Zr4NbO10 (Immm)

This crystal was derived from Zr4TiO10 (Immm; itself made from ZrO2 by substitution) by replacing Ti by Nb.

How was it computed?
Structure relaxed by r2SCAN in a DFT program. Relaxed separately: the machine-learned potential SevenNet-l3i5.

Computing times, on virtual CPUs of a shared Intel Xeon (Granite Rapids) server
Method | k-points | One run
r2SCAN | 9×9×9 | 3.4 min on 2 CPUs
r2SCAN+D3(BJ)-ATM | 9×9×9 | 2.4 min on 2 CPUs
SevenNet-l3i5 | n/a | 1.1 s on 1 CPU
One run is the wall time to compute the 15-atom cell from scratch, at fixed geometry with those k-points, plus any analysis of its bands, orbitals and charges, which differs between methods.

A machine-learned potential finds that this structure, once disturbed, distorts and gains at least 26 meV per atom. The density of states is a broadened average over interpolated bands, and can be 20% or more from the value at the Fermi level itself.

Where are the atoms?
The crystal is orthorhombic (Immm). Its primitive cell in extended XYZ format, in Å:
15
Lattice="-3.5843 0 0 0 5.0583 0 1.7922 -2.5292 -8.971" pbc="T T T"
O -1.792 -1.273 -7.203
O -1.792 1.269 -3.582
O -1.792 3.79 -3.582
O -1.792 1.228 0
O -1.792 3.83 0
O 0 -1.26 -5.389
O 0 1.26 -5.389
O 0 3.802 -1.768
O 0 1.256 -1.768
O -1.792 1.273 -7.203
Nb 0 0 0
Zr -1.792 2.529 -5.394
Zr -1.792 2.529 -1.781
Zr 0 0 -7.19
Zr 0 0 -3.577

What does the calculation predict?
Method | Formation energy (eV/atom) | Volume per atom (Å³) | Density of states within 0.4 eV of E_F (states/eV per atom)
r2SCAN | −3.445 | 10.84 | 0.32
SevenNet-l3i5 | −3.051 | 11.27 | n/a

It has no band gap in r2SCAN, and the states at the Fermi level are mainly Nb d.

What is known of its stability?
At 0 K, SevenNet-l3i5 finds it unstable, with imaginary vibration at the zone centre (down to 159i cm⁻¹).